Relaxed structures: InGaP2

The amount of Cd in InGaP2 was varied, by putting it in place of one Ga atom (site 3 of 3) in cells of 36 and 24 atoms. In each cell the atoms and the lattice relaxed.

Cd substituting for Ga (site 3 of 3) in InGaP2 (P3m1), 11.1% Cd, spin-polarized, relaxed in PBE (VASP):
{"group": "P31m", "cell": {"a": 7.046, "c": 19.953}, "sites": [["Cd", "1a", 0, 0, 0.1631], ["Ga", "1a", 0, 0, 0.6698], ["Ga", "2b", "1/3", "2/3", 0.1617], ["Ga", "2b", "1/3", "2/3", 0.6695], ["Ga", "3c", 0, 0.3327, 0.0026], ["In", "3c", 0, 0.3325, 0.5029], ["In", "3c", 0, 0.6622, 0.3261], ["In", "3c", 0, 0.6679, 0.8357], ["P", "1a", 0, 0, 0.0342], ["P", "1a", 0, 0, 0.5508], ["P", "2b", "1/3", "2/3", 0.0402], ["P", "2b", "1/3", "2/3", 0.5501], ["P", "3c", 0, 0.3297, 0.375], ["P", "3c", 0, 0.335, 0.8824], ["P", "3c", 0, 0.6472, 0.1986], ["P", "3c", 0, 0.6668, 0.7063]]}

Cd substituting for Ga (site 3 of 3) in InGaP2 (P3m1), 16.7% Cd, relaxed in PBE (VASP):
24
Lattice="2.029 -3.5143 0 2.029 3.5143 0 0 0 40.4117" pbc="T T T"
P 0 0 2.276
In 2.029 -1.171 3.225
P 2.029 -1.171 5.798
Ga 2.029 1.171 6.54
P 2.029 1.171 8.914
In 0 0 9.882
P 0 0 12.428
In 2.029 -1.171 13.439
P 2.029 -1.171 15.956
Cd 2.029 1.171 17.048
P 2.029 1.171 19.609
Ga 0 0 20.34
P 0 0 22.746
In 2.029 -1.171 23.7
P 2.029 -1.171 26.285
Ga 2.029 1.171 27.019
P 2.029 1.171 29.405
In 0 0 30.349
P 0 0 32.914
In 2.029 -1.171 33.866
P 2.029 -1.171 36.444
Ga 2.029 1.171 37.183
P 2.029 1.171 39.573
Ga 0 0 40.31
